Relaxed structures from a DFT study of interstitial Si in TiO2 (I41/amd)

They can include metastable forms and reference structures, such as a clean host or a free molecule. Learned potentials proposed many of the starting structures, and made any amorphous part.

A periodic cell (O48SiTi24, charge +2), relaxed in r2SCAN:
73
Lattice="0 0 9.58 -7.5551 7.5551 0 -9.4438 -1.8888 4.79" pbc="T T T"
Ti -3.65 2.786 1.112
Ti -7.541 6.631 1.204
O -5.622 2.788 1.521
O -9.449 6.548 1.582
O -7.529 2.757 3.114
O -3.751 2.804 3.092
O -11.337 6.489 3.153
O -7.574 6.538 3.169
Ti -9.433 2.75 3.402
Ti -5.625 2.76 3.544
Ti -9.457 6.539 3.518
Ti -5.671 -1 3.553
O -5.621 0.89 3.938
O -1.947 0.823 3.966
O -5.669 4.645 3.965
O -13.242 4.671 3.957
O -9.439 4.545 4.054
O -9.431 1.014 4.233
O -5.674 -1.002 5.536
O -13.169 2.78 5.53
O -5.7 2.761 5.523
O -9.444 -0.9 5.636
O -9.393 6.572 5.571
Ti -5.751 0.894 5.923
Ti -13.22 4.687 5.935
Ti -5.729 4.652 5.937
Ti -9.453 4.81 5.925
Si -9.423 0.801 5.971
Ti -1.921 0.948 5.996
O -9.442 2.644 6.119
O -11.216 0.835 6.29
O -7.651 0.836 6.296
O -3.781 0.894 6.349
O -15.12 4.663 6.367
O -11.332 4.693 6.366
O -7.568 4.654 6.392
O -9.437 0.755 7.85
O -5.681 0.914 7.891
O -13.247 4.634 7.942
O -5.656 4.691 7.949
O -1.888 0.962 7.961
Ti -9.424 2.762 7.955
O -9.448 4.718 7.998
Ti -11.387 0.756 8.322
Ti -7.477 0.755 8.347
Ti -3.783 0.917 8.322
Ti -15.119 4.623 8.358
Ti -11.434 4.777 8.354
Ti -7.472 4.813 8.394
O -11.214 2.765 8.682
O -7.646 2.794 8.696
O -3.779 2.794 8.734
O -11.374 6.599 8.75
O -7.519 -1.051 8.771
O -7.545 6.673 8.796
O -11.305 0.889 10.284
O -7.562 0.896 10.294
O -3.77 0.892 10.333
O -11.349 4.662 10.318
O -7.54 4.693 10.333
O -15.158 4.655 10.358
Ti -7.58 -1.015 10.769
Ti -11.43 2.802 10.762
Ti -7.431 2.785 10.759
Ti -11.36 6.587 10.756
O -13.238 2.746 11.117
O -9.433 2.754 11.123
O -5.674 -1.001 11.153
O -9.444 -0.929 11.199
O -11.337 2.773 12.694
O -7.566 -0.931 12.755
Ti -9.438 -0.918 13.173
Ti -13.233 2.794 13.152

A periodic cell (O48SiTi24, charge +4), relaxed in r2SCAN:
73
Lattice="0 0 9.58 -7.5551 7.5551 0 -9.4438 -1.8888 4.79" pbc="T T T"
Ti -3.719 2.865 1.189
Ti -7.402 6.719 1.179
O -9.441 6.27 1.458
O -5.626 2.866 1.579
O -7.574 2.734 3.125
O -11.315 6.693 3.124
O -7.577 6.687 3.118
O -3.78 2.827 3.179
Ti -5.692 -0.935 3.599
Ti -9.425 2.735 3.578
Ti -5.644 2.814 3.596
Ti -9.471 6.698 3.584
O -9.434 4.718 3.933
O -9.454 0.907 3.957
O -5.66 0.94 3.993
O -1.877 0.975 3.957
O -13.138 4.724 3.993
O -5.736 4.713 3.99
O -9.431 2.817 5.497
O -9.477 6.614 5.503
O -5.615 -0.956 5.577
O -9.535 -0.94 5.59
O -13.147 2.849 5.563
O -5.735 2.837 5.574
Ti -9.44 4.712 5.774
Ti -5.71 4.699 5.948
Ti -9.422 0.942 5.983
Ti -5.668 0.943 5.982
Ti -1.911 0.936 5.982
Ti -13.177 4.737 5.952
O -15.058 4.683 6.346
O -7.559 0.896 6.371
O -11.313 0.992 6.39
O -3.775 1.004 6.371
O -11.208 4.72 6.493
O -7.682 4.719 6.495
O -5.668 0.932 7.95
O -1.902 0.854 7.953
O -9.432 1.012 7.953
O -13.261 4.719 7.967
O -5.631 4.726 7.963
Ti -11.317 0.98 8.341
Ti -7.548 0.924 8.352
Ti -3.786 0.953 8.35
Ti -15.158 4.719 8.393
Ti -11.459 4.74 8.361
Ti -7.431 4.691 8.364
O -9.447 4.718 8.674
O -7.551 -0.953 8.788
O -11.444 2.841 8.804
O -7.435 2.82 8.805
O -3.78 2.833 8.784
O -11.451 6.615 8.807
O -7.448 6.596 8.81
O -11.243 0.93 10.374
O -7.635 0.913 10.378
O -3.701 0.964 10.379
O -15.202 4.693 10.351
O -11.2 4.72 10.436
Si -9.45 4.721 10.355
O -7.693 4.711 10.434
Ti -7.614 -0.99 10.769
Ti -11.486 2.715 10.751
Ti -7.402 2.697 10.765
Ti -11.488 6.737 10.764
O -9.442 3.168 11.037
O -13.274 2.857 11.134
O -9.464 -0.987 11.183
O -5.708 -0.983 11.157
O -11.317 2.747 12.693
O -7.552 -0.957 12.761
Ti -9.461 -0.993 13.135
Ti -13.177 2.826 13.188

A periodic cell (O48SiTi24, charge +3, atomic moments summing to 0.9 μB), relaxed in r2SCAN:
73
Lattice="0 0 9.58 -7.5551 7.5551 0 -9.4438 -1.8888 4.79" pbc="T T T"
Ti -3.656 2.788 1.113
Ti -7.54 6.638 1.207
O -5.621 2.79 1.524
O -9.449 6.535 1.58
O -7.529 2.749 3.109
O -3.753 2.809 3.099
O -11.336 6.483 3.154
O -7.573 6.527 3.165
Ti -9.433 2.748 3.407
Ti -5.637 2.757 3.545
Ti -9.463 6.522 3.514
Ti -5.672 -0.999 3.555
O -5.612 0.891 3.943
O -1.94 0.816 3.955
O -5.674 4.644 3.971
O -13.245 4.672 3.958
O -9.436 4.544 4.053
O -9.431 1.009 4.235
O -5.676 -1.002 5.537
O -13.158 2.783 5.531
O -5.717 2.763 5.526
O -9.445 -0.903 5.637
O -9.396 6.575 5.565
Ti -5.747 0.893 5.917
Ti -5.723 4.65 5.941
Ti -13.223 4.684 5.932
Ti -9.452 4.809 5.921
Si -9.423 0.801 5.975
Ti -1.921 0.941 5.997
O -9.44 2.65 6.101
O -11.217 0.826 6.299
O -7.647 0.826 6.306
O -3.781 0.893 6.352
O -15.114 4.668 6.369
O -11.329 4.717 6.38
O -7.57 4.68 6.409
O -9.437 0.779 7.851
O -5.677 0.916 7.897
Ti -9.422 2.765 7.939
O -13.248 4.62 7.949
O -1.887 0.967 7.958
O -9.448 4.69 8.002
O -5.656 4.679 7.961
Ti -11.406 0.727 8.321
Ti -7.457 0.728 8.346
Ti -3.772 0.934 8.322
Ti -15.134 4.608 8.358
Ti -11.46 4.803 8.358
Ti -7.45 4.85 8.401
O -11.174 2.763 8.675
O -7.682 2.791 8.686
O -3.776 2.795 8.737
O -11.363 6.601 8.746
O -7.526 -1.058 8.765
O -7.546 6.679 8.789
O -11.335 0.888 10.272
O -7.536 0.895 10.283
O -3.772 0.891 10.333
O -11.376 4.657 10.308
O -7.525 4.691 10.32
O -15.157 4.655 10.358
Ti -7.578 -1.017 10.774
Ti -11.422 2.797 10.759
Ti -7.434 2.783 10.755
Ti -11.36 6.59 10.762
O -13.241 2.749 11.124
O -9.435 2.751 11.128
O -5.677 -0.998 11.156
O -9.446 -0.91 11.199
O -11.336 2.771 12.691
O -7.568 -0.926 12.754
Ti -9.434 -0.896 13.169
Ti -13.221 2.8 13.154

A periodic cell (O96SiTi48, charge +4), relaxed in r2SCAN:
145
Lattice="0 -7.5551 9.58 0 7.5551 9.58 -11.3326 -7.5551 0" pbc="T T T"
O -3.646 -2.837 0.843
Ti -11.184 -8.376 1.187
Ti -7.625 -4.722 1.168
O -1.892 -1.295 1.443
O -5.708 -4.697 1.572
O -3.757 -4.795 3.125
O -3.756 -0.874 3.128
O -0.026 -0.874 3.127
O -7.563 -4.702 3.174
Ti -9.426 -8.492 3.6
Ti -9.457 -4.726 3.594
Ti -5.693 -4.723 3.599
Ti -1.892 -0.953 3.626
O -9.433 -6.606 3.986
O -5.681 -6.613 3.985
O -5.606 -2.832 3.962
O -1.892 -2.838 3.958
O -1.89 0.935 3.958
O -1.89 -4.728 5.53
O -1.89 -0.95 5.531
O -9.446 -8.5 5.552
O -9.498 -4.714 5.582
O -5.669 -4.72 5.551
O -5.67 -0.946 5.552
O -1.889 2.819 5.555
Ti -9.468 -10.386 5.946
Ti -5.644 -2.833 5.945
Ti -9.436 -6.603 5.976
Ti -5.68 -6.615 5.976
Ti -9.387 -2.83 5.955
Ti -1.89 -2.84 5.966
Ti -1.89 0.962 5.983
O -7.553 -2.833 6.348
O -7.558 -6.61 6.367
O -3.775 -6.586 6.378
O -3.768 -2.837 6.361
O -0.013 -2.837 6.361
O -3.774 0.913 6.378
O -0.007 0.914 6.378
O -0.113 4.718 6.49
O -9.46 -10.388 7.93
O -5.653 -2.834 7.93
O -1.89 -2.839 7.944
O -1.891 -6.684 7.953
O -9.443 -6.623 7.955
O -5.671 -6.599 7.955
O -9.394 -2.832 7.962
O -5.671 0.929 7.954
O -1.889 1.009 7.954
Ti -11.329 -6.621 8.337
Ti -3.785 -6.609 8.336
Ti -11.192 -2.841 8.339
Ti -3.769 -2.837 8.348
Ti -0.01 -2.84 8.347
Ti -3.782 0.936 8.335
Ti -7.62 -10.387 8.378
Ti -7.557 -6.609 8.369
Ti -7.492 -2.831 8.38
Ti -7.557 0.945 8.367
O -1.89 4.718 8.651
O -7.57 -8.5 8.771
O -3.899 -8.502 8.801
O -11.214 -4.726 8.8
O -7.545 -4.719 8.772
O -3.778 -4.73 8.771
O -0.002 -4.729 8.771
O -11.216 -0.947 8.8
O -7.545 -0.945 8.772
O -3.777 -0.944 8.771
O -0.001 -0.944 8.771
O -3.898 2.829 8.798
O -11.316 -10.391 10.341
O -7.614 -10.387 10.348
O -7.5 -2.831 10.349
O -3.797 -2.837 10.341
Si -1.891 4.718 10.33
O -7.556 -6.609 10.355
O -3.692 -6.598 10.373
O -0.092 -6.596 10.372
O -7.558 0.946 10.354
O -3.69 0.925 10.372
O -0.089 0.924 10.373
O -0.137 4.719 10.423
Ti -7.623 -8.496 10.748
Ti -7.493 -4.722 10.749
Ti -7.494 -0.938 10.749
Ti -3.932 -8.377 10.769
Ti -11.183 -4.85 10.769
Ti -3.769 -4.692 10.762
Ti -0.013 -4.691 10.761
Ti -3.77 -0.98 10.761
Ti -0.01 -0.982 10.762
Ti -3.933 2.706 10.767
O -1.891 3.175 11.021
O -9.467 -12.307 11.174
O -9.465 -8.471 11.173
O -5.708 -8.528 11.153
O -5.649 -4.751 11.173
O -9.408 -4.694 11.153
O -1.891 -4.679 11.165
O -9.41 -0.971 11.153
O -1.89 -0.996 11.164
O -5.649 -0.916 11.172
O -3.775 -4.718 12.748
O -0.006 -4.715 12.75
O -3.776 -0.954 12.748
O -0.006 -0.953 12.748
O -0.027 2.759 12.707
O -7.563 -8.515 12.755
O -7.553 -4.702 12.754
O -7.554 -0.96 12.753
Ti -1.889 -4.783 13.127
Ti -1.892 -0.896 13.125
Ti -9.457 -8.488 13.174
Ti -5.695 -8.493 13.181
Ti -9.423 -4.722 13.179
Ti -5.657 -4.73 13.172
Ti -5.66 -0.935 13.17
Ti -1.892 2.829 13.204
O -9.509 -2.831 13.542
O -1.891 -2.838 13.545
O -1.893 0.944 13.536
O -9.453 -10.386 13.583
O -9.434 -6.611 13.565
O -5.681 -6.607 13.565
O -5.661 -2.833 13.581
O -9.445 -4.718 15.132
O -1.888 -0.941 15.134
O -9.497 -8.504 15.162
O -5.615 -4.715 15.161
O -5.617 -0.95 15.161
Ti -1.89 -2.839 15.379
Ti -5.725 -2.831 15.534
Ti -9.437 -6.611 15.556
Ti -5.679 -6.604 15.557
Ti -1.892 0.914 15.562
O -7.557 -6.609 15.946
O -7.56 -2.832 15.927
O -0.008 0.969 15.958
O -3.666 -2.835 16.07
O -9.443 -6.597 17.534
O -5.718 -2.834 17.541
Ti -11.33 -6.613 17.916
Ti -3.919 -2.836 17.918
O -7.57 -4.719 18.351

A periodic cell (O48SiTi24, charge +4), relaxed in HSE06:
73
Lattice="0 0 9.58 -7.5551 7.5551 0 -9.4438 -1.8888 4.79" pbc="T T T"
Ti -3.717 2.867 1.19
Ti -7.397 6.727 1.176
O -9.442 6.266 1.456
O -5.631 2.86 1.588
O -7.579 2.731 3.113
O -11.308 6.697 3.111
O -7.575 6.689 3.106
O -3.786 2.826 3.166
Ti -5.691 -0.934 3.6
Ti -9.422 2.728 3.585
Ti -5.645 2.812 3.598
Ti -9.47 6.704 3.586
O -9.448 0.906 3.969
O -5.661 0.939 4.007
O -1.881 0.972 3.969
O -13.143 4.722 4.005
O -9.435 4.718 3.954
O -5.731 4.713 4.004
O -9.434 2.816 5.482
O -13.154 2.85 5.55
O -9.472 6.617 5.484
O -5.624 -0.959 5.563
O -9.514 -0.938 5.579
O -5.726 2.839 5.563
Ti -9.442 4.715 5.764
Ti -13.183 4.737 5.949
Ti -5.704 4.699 5.948
Ti -9.422 0.94 5.987
Ti -5.668 0.941 5.984
Ti -1.913 0.936 5.986
O -7.561 0.905 6.384
O -11.317 0.983 6.403
O -3.775 0.991 6.385
O -15.062 4.694 6.354
O -11.199 4.721 6.508
O -7.694 4.716 6.51
O -5.667 0.932 7.938
O -1.9 0.861 7.942
O -9.434 1.005 7.943
O -13.257 4.718 7.953
O -5.631 4.72 7.952
Ti -11.323 0.979 8.342
Ti -3.786 0.951 8.349
Ti -7.548 0.926 8.35
Ti -15.159 4.722 8.395
Ti -11.462 4.739 8.363
Ti -7.424 4.69 8.368
O -9.444 4.718 8.677
O -7.552 -0.953 8.797
O -11.448 2.837 8.815
O -7.43 2.82 8.816
O -3.777 2.831 8.797
O -11.453 6.614 8.816
O -7.441 6.598 8.819
O -15.194 4.696 10.34
O -11.269 0.93 10.368
O -7.621 0.917 10.367
O -3.721 0.965 10.37
O -11.198 4.721 10.428
Si -9.446 4.719 10.352
O -7.691 4.713 10.427
Ti -7.616 -0.987 10.767
Ti -11.495 2.71 10.751
Ti -7.396 2.693 10.765
Ti -11.496 6.744 10.761
O -9.446 3.171 11.04
O -13.272 2.851 11.144
O -9.462 -0.979 11.193
O -5.705 -0.972 11.165
O -7.547 -0.958 12.746
O -11.314 2.742 12.683
Ti -9.457 -0.994 13.131
Ti -13.173 2.822 13.191

A periodic cell (O48SiTi24, charge +3, net moment 1 μB), relaxed in HSE06:
73
Lattice="0 0 9.58 -7.5551 7.5551 0 -9.4438 -1.8888 4.79" pbc="T T T"
Ti -3.72 2.872 1.188
Ti -7.399 6.727 1.183
O -9.447 6.264 1.451
O -5.637 2.861 1.586
O -7.586 2.734 3.114
O -11.311 6.699 3.11
O -7.586 6.683 3.109
O -3.79 2.837 3.167
Ti -5.681 -0.934 3.608
Ti -9.422 2.732 3.589
Ti -5.647 2.814 3.605
Ti -9.465 6.699 3.588
O -9.449 4.715 3.946
O -9.46 0.905 3.965
O -5.665 0.939 3.998
O -1.881 0.974 3.966
O -13.141 4.718 3.999
O -5.748 4.714 4.004
O -13.148 2.836 5.547
O -9.42 2.813 5.483
O -9.46 6.621 5.484
O -5.618 -0.954 5.563
O -9.493 -0.938 5.581
O -5.719 2.841 5.564
Ti -9.444 4.717 5.761
Ti -5.715 4.698 5.948
Ti -9.423 0.944 5.992
Ti -5.675 0.94 5.979
Ti -1.921 0.938 5.989
Ti -13.182 4.743 5.954
O -7.561 0.908 6.386
O -11.321 0.976 6.402
O -3.767 0.978 6.383
O -15.068 4.699 6.357
O -11.186 4.715 6.508
O -7.69 4.713 6.513
O -5.664 0.933 7.941
O -1.895 0.86 7.945
O -9.436 1.009 7.947
O -13.26 4.71 7.964
O -5.626 4.723 7.958
Ti -7.547 0.925 8.346
Ti -3.785 0.947 8.343
Ti -11.327 0.975 8.34
Ti -15.155 4.721 8.394
Ti -11.462 4.734 8.355
Ti -7.42 4.692 8.367
O -9.442 4.718 8.681
O -7.564 -0.944 8.795
O -11.441 2.84 8.813
O -7.431 2.826 8.815
O -3.772 2.825 8.788
O -11.448 6.611 8.813
O -7.446 6.597 8.818
O -15.189 4.702 10.342
O -11.279 0.931 10.368
O -7.618 0.921 10.37
O -3.725 0.961 10.368
O -11.197 4.721 10.428
Si -9.447 4.718 10.352
O -7.694 4.712 10.429
Ti -7.621 -0.989 10.766
Ti -11.499 2.712 10.752
Ti -7.399 2.695 10.765
Ti -11.498 6.743 10.76
O -9.447 3.173 11.035
O -13.273 2.847 11.14
O -9.456 -0.977 11.195
O -5.705 -0.972 11.163
O -7.546 -0.957 12.748
O -11.314 2.743 12.682
Ti -9.446 -0.991 13.134
Ti -13.17 2.822 13.195

A periodic cell (O48SiTi24, charge +2), relaxed in HSE06:
73
Lattice="0 0 9.58 -7.5551 7.5551 0 -9.4438 -1.8888 4.79" pbc="T T T"
Ti -3.649 2.78 1.11
Ti -7.534 6.621 1.209
O -5.632 2.786 1.537
O -9.447 6.56 1.598
O -7.524 2.754 3.104
O -3.748 2.782 3.08
O -11.332 6.496 3.143
O -7.569 6.535 3.162
Ti -9.432 2.752 3.397
Ti -5.622 2.762 3.545
Ti -9.456 6.561 3.518
Ti -5.669 -0.999 3.556
O -5.622 0.894 3.95
O -1.939 0.828 3.978
O -13.238 4.668 3.968
O -5.657 4.651 3.974
O -9.44 4.537 4.067
O -9.435 1.01 4.218
O -5.679 -1 5.524
O -13.178 2.78 5.517
O -5.702 2.769 5.512
O -9.443 -0.911 5.619
O -9.411 6.571 5.56
Ti -5.759 0.896 5.919
Ti -13.217 4.689 5.934
Ti -5.736 4.664 5.934
Ti -9.458 4.824 5.923
Si -9.426 0.8 5.961
Ti -1.924 0.957 5.996
O -9.44 2.649 6.124
O -11.232 0.837 6.29
O -7.64 0.839 6.294
O -3.775 0.896 6.362
O -15.116 4.674 6.382
O -11.337 4.71 6.372
O -7.567 4.68 6.388
O -9.438 0.728 7.84
O -5.684 0.897 7.872
Ti -9.422 2.746 7.945
O -13.235 4.642 7.932
O -5.659 4.696 7.934
O -1.889 0.949 7.95
O -9.443 4.726 7.984
Ti -11.372 0.775 8.32
Ti -7.493 0.771 8.34
Ti -3.787 0.908 8.317
Ti -15.11 4.636 8.361
Ti -11.418 4.763 8.355
Ti -7.484 4.786 8.395
O -11.216 2.765 8.705
O -7.632 2.792 8.711
O -3.786 2.785 8.744
O -7.517 -1.047 8.785
O -11.371 6.587 8.761
O -7.532 6.662 8.812
O -11.317 0.889 10.285
O -7.566 0.896 10.29
O -3.774 0.89 10.318
O -15.15 4.661 10.347
O -11.356 4.66 10.314
O -7.539 4.688 10.323
Ti -7.58 -1.006 10.767
Ti -11.437 2.803 10.773
Ti -7.424 2.781 10.764
Ti -11.361 6.587 10.757
O -13.237 2.757 11.129
O -9.437 2.761 11.147
O -5.675 -0.993 11.17
O -9.446 -0.941 11.212
O -7.565 -0.937 12.745
O -11.342 2.771 12.688
Ti -9.435 -0.941 13.173
Ti -13.243 2.791 13.154

A periodic cell (O48SiTi24, charge +3, net moment 1 μB), relaxed in HSE06:
73
Lattice="0 0 9.58 -7.5551 7.5551 0 -9.4438 -1.8888 4.79" pbc="T T T"
Ti -3.66 2.783 1.112
Ti -7.532 6.63 1.213
O -5.632 2.788 1.54
O -9.446 6.546 1.597
O -7.526 2.749 3.097
O -3.749 2.784 3.09
O -11.33 6.494 3.144
O -7.567 6.527 3.158
Ti -9.434 2.752 3.407
Ti -5.642 2.757 3.544
Ti -9.463 6.538 3.513
Ti -5.67 -0.999 3.559
O -1.937 0.826 3.966
O -5.621 0.894 3.954
O -5.662 4.648 3.98
O -13.237 4.669 3.971
O -9.438 4.542 4.065
O -9.434 1 4.218
O -5.68 -0.999 5.524
O -13.165 2.783 5.52
O -5.718 2.77 5.514
O -9.444 -0.915 5.618
O -9.413 6.577 5.55
Ti -5.754 0.894 5.914
Ti -13.219 4.686 5.932
Ti -5.724 4.657 5.938
Ti -9.455 4.825 5.923
Si -9.427 0.798 5.963
Ti -1.925 0.948 5.998
O -9.439 2.652 6.082
O -11.235 0.829 6.306
O -7.638 0.83 6.311
O -3.779 0.898 6.368
O -15.109 4.677 6.387
O -11.331 4.733 6.39
O -7.567 4.704 6.409
O -9.437 0.75 7.837
O -5.684 0.898 7.882
O -1.889 0.955 7.947
Ti -9.423 2.749 7.913
O -13.235 4.628 7.942
O -5.659 4.688 7.949
O -9.44 4.699 7.986
Ti -11.404 0.737 8.32
Ti -7.463 0.731 8.343
Ti -3.773 0.93 8.321
Ti -15.126 4.613 8.363
Ti -11.449 4.802 8.362
Ti -7.452 4.838 8.402
O -11.179 2.761 8.698
O -7.673 2.787 8.705
O -7.519 -1.054 8.778
O -3.783 2.787 8.75
O -11.363 6.592 8.759
O -7.536 6.666 8.804
O -11.348 0.888 10.268
O -7.538 0.892 10.276
O -3.774 0.889 10.32
O -15.15 4.66 10.345
O -11.38 4.658 10.303
O -7.518 4.689 10.307
Ti -7.574 -1.013 10.775
Ti -11.426 2.8 10.766
Ti -7.432 2.779 10.755
Ti -11.36 6.591 10.764
O -13.241 2.761 11.138
O -5.676 -0.992 11.175
O -9.447 -0.921 11.21
O -9.439 2.757 11.154
O -7.567 -0.938 12.745
O -11.34 2.769 12.684
Ti -9.431 -0.916 13.166
Ti -13.224 2.799 13.155

A periodic cell (O48SiTi24, charge +4), relaxed in DD-RSH-CAM:
73
Lattice="0 0 9.58 -7.5551 7.5551 0 -9.4438 -1.8888 4.79" pbc="T T T"
Ti -3.721 2.863 1.189
Ti -7.397 6.727 1.176
O -9.441 6.255 1.458
O -5.634 2.852 1.599
O -7.584 2.732 3.102
O -11.304 6.699 3.1
O -7.576 6.691 3.097
O -3.788 2.829 3.155
Ti -5.691 -0.933 3.599
Ti -9.426 2.733 3.585
Ti -5.646 2.813 3.599
Ti -9.467 6.701 3.587
O -9.447 0.911 3.979
O -5.663 0.94 4.016
O -1.884 0.97 3.979
O -13.154 4.721 4.014
O -9.438 4.719 3.964
O -5.725 4.715 4.013
O -13.16 2.848 5.541
O -9.436 2.817 5.471
O -9.466 6.615 5.472
O -5.632 -0.961 5.552
O -9.491 -0.938 5.569
O -5.714 2.839 5.552
Ti -9.442 4.714 5.766
Ti -13.188 4.736 5.95
Ti -5.699 4.699 5.948
Ti -9.422 0.94 5.988
Ti -5.668 0.941 5.984
Ti -1.911 0.935 5.986
O -7.561 0.914 6.394
O -11.319 0.973 6.409
O -3.774 0.977 6.395
O -15.064 4.7 6.364
O -11.192 4.722 6.517
O -7.7 4.714 6.52
O -5.668 0.934 7.929
O -1.898 0.872 7.933
O -9.437 0.997 7.934
O -13.254 4.719 7.942
O -5.636 4.718 7.94
Ti -7.548 0.927 8.348
Ti -11.327 0.974 8.34
Ti -3.787 0.951 8.346
Ti -15.155 4.724 8.395
Ti -11.459 4.737 8.366
Ti -7.429 4.693 8.372
O -9.445 4.717 8.694
O -7.555 -0.952 8.806
O -11.449 2.836 8.824
O -7.433 2.824 8.826
O -3.775 2.831 8.805
O -11.452 6.61 8.826
O -7.441 6.599 8.829
O -15.182 4.696 10.331
O -11.289 0.929 10.358
O -7.604 0.919 10.357
O -3.736 0.962 10.358
O -11.188 4.72 10.418
Si -9.447 4.719 10.355
O -7.703 4.714 10.418
Ti -11.494 2.709 10.75
Ti -7.612 -0.984 10.766
Ti -7.396 2.694 10.765
Ti -11.495 6.742 10.761
O -9.446 3.183 11.041
O -9.459 -0.973 11.201
O -5.701 -0.966 11.176
O -13.269 2.844 11.155
O -7.546 -0.957 12.735
O -11.315 2.741 12.673
Ti -9.453 -0.987 13.131
Ti -13.179 2.821 13.191

A periodic cell (O48SiTi24, charge +3, net moment 1 μB), relaxed in DD-RSH-CAM:
73
Lattice="0 0 9.58 -7.5551 7.5551 0 -9.4438 -1.8888 4.79" pbc="T T T"
Ti -3.721 2.862 1.161
Ti -7.411 6.723 1.205
O -9.453 6.243 1.469
O -5.638 2.845 1.588
O -7.593 2.747 3.101
O -3.785 2.858 3.144
O -11.314 6.706 3.097
O -7.619 6.701 3.126
Ti -5.686 -0.938 3.607
Ti -9.426 2.733 3.595
Ti -5.638 2.822 3.588
Ti -9.478 6.698 3.605
O -9.453 0.904 3.974
O -5.665 0.982 3.977
O -1.905 0.978 3.982
O -13.142 4.724 3.966
O -9.461 4.715 3.966
O -5.751 4.732 4.013
O -5.641 -0.878 5.502
O -13.155 2.778 5.495
O -9.423 2.812 5.47
O -5.71 2.858 5.539
O -9.456 6.62 5.48
O -9.491 -0.932 5.57
Ti -9.427 4.713 5.781
Ti -5.689 4.703 5.949
Ti -9.423 0.934 5.987
Ti -5.671 0.936 5.956
Ti -1.914 0.939 5.99
Ti -13.173 4.739 5.967
O -7.564 0.934 6.395
O -11.315 0.959 6.409
O -3.77 0.981 6.387
O -15.125 4.69 6.419
O -7.694 4.716 6.539
O -11.104 4.713 6.57
O -5.671 0.919 7.918
O -1.893 0.853 7.929
O -9.436 0.996 7.93
O -5.63 4.715 7.94
O -13.252 4.708 7.994
Ti -7.541 0.929 8.344
Ti -3.791 0.943 8.337
Ti -11.331 0.972 8.337
Ti -15.157 4.727 8.385
Ti -11.455 4.733 8.378
Ti -7.42 4.701 8.387
O -9.429 4.714 8.713
O -7.568 -0.946 8.804
O -11.427 2.826 8.826
O -7.429 2.825 8.827
O -3.77 2.797 8.769
O -11.442 6.603 8.822
O -7.437 6.597 8.837
O -3.732 0.948 10.348
O -15.191 4.704 10.342
O -11.282 0.925 10.364
O -7.613 0.922 10.356
O -11.193 4.712 10.426
Si -9.445 4.713 10.363
O -7.696 4.711 10.434
Ti -7.617 -0.985 10.767
Ti -11.492 2.705 10.75
Ti -7.398 2.692 10.767
Ti -11.502 6.738 10.756
O -9.449 3.177 11.043
O -13.267 2.849 11.132
O -9.46 -0.97 11.203
O -5.707 -0.964 11.158
O -7.551 -0.953 12.731
O -11.309 2.733 12.67
Ti -9.445 -0.992 13.136
Ti -13.174 2.83 13.197

A periodic cell (O48SiTi24, charge +2), relaxed in DD-RSH-CAM:
73
Lattice="0 0 9.58 -7.5551 7.5551 0 -9.4438 -1.8888 4.79" pbc="T T T"
Ti -3.652 2.777 1.109
Ti -7.533 6.618 1.209
O -5.632 2.787 1.551
O -9.446 6.563 1.606
O -7.527 2.757 3.094
O -3.748 2.778 3.068
O -11.332 6.506 3.131
O -7.568 6.532 3.149
Ti -9.434 2.752 3.411
Ti -5.624 2.764 3.546
Ti -9.455 6.576 3.519
Ti -5.671 -0.997 3.555
O -1.926 0.834 3.987
O -5.631 0.895 3.961
O -13.231 4.67 3.979
O -5.655 4.654 3.984
O -9.442 4.532 4.081
O -9.434 1.01 4.234
O -5.677 -0.999 5.512
O -13.178 2.781 5.506
O -5.706 2.768 5.503
O -9.422 6.569 5.543
O -9.443 -0.905 5.604
Ti -5.757 0.894 5.919
Ti -13.215 4.688 5.934
Ti -5.732 4.664 5.933
Ti -9.454 4.823 5.925
Si -9.424 0.793 5.964
Ti -1.921 0.956 5.994
O -9.438 2.639 6.121
O -11.232 0.839 6.302
O -7.639 0.837 6.308
O -3.772 0.9 6.372
O -15.114 4.68 6.392
O -11.331 4.711 6.382
O -7.568 4.688 6.397
O -9.44 0.724 7.834
O -5.686 0.891 7.861
O -1.888 0.948 7.939
Ti -9.419 2.735 7.941
O -13.236 4.643 7.92
O -5.66 4.69 7.924
O -9.445 4.72 7.978
Ti -11.373 0.782 8.316
Ti -7.496 0.774 8.339
Ti -3.787 0.911 8.313
Ti -15.111 4.641 8.363
Ti -11.422 4.767 8.355
Ti -7.485 4.779 8.391
O -11.213 2.768 8.71
O -7.628 2.793 8.718
O -7.525 -1.047 8.799
O -3.786 2.785 8.753
O -11.366 6.589 8.773
O -7.538 6.657 8.824
O -11.323 0.89 10.277
O -7.565 0.896 10.286
O -3.772 0.89 10.305
O -15.144 4.657 10.336
O -11.359 4.661 10.303
O -7.536 4.688 10.312
Ti -7.578 -1.005 10.766
Ti -11.438 2.801 10.771
Ti -7.425 2.78 10.764
Ti -11.359 6.588 10.754
O -13.239 2.761 11.141
O -5.673 -0.99 11.18
O -9.446 -0.943 11.219
O -9.439 2.763 11.162
O -7.567 -0.943 12.735
O -11.341 2.768 12.674
Ti -9.434 -0.95 13.172
Ti -13.244 2.792 13.151
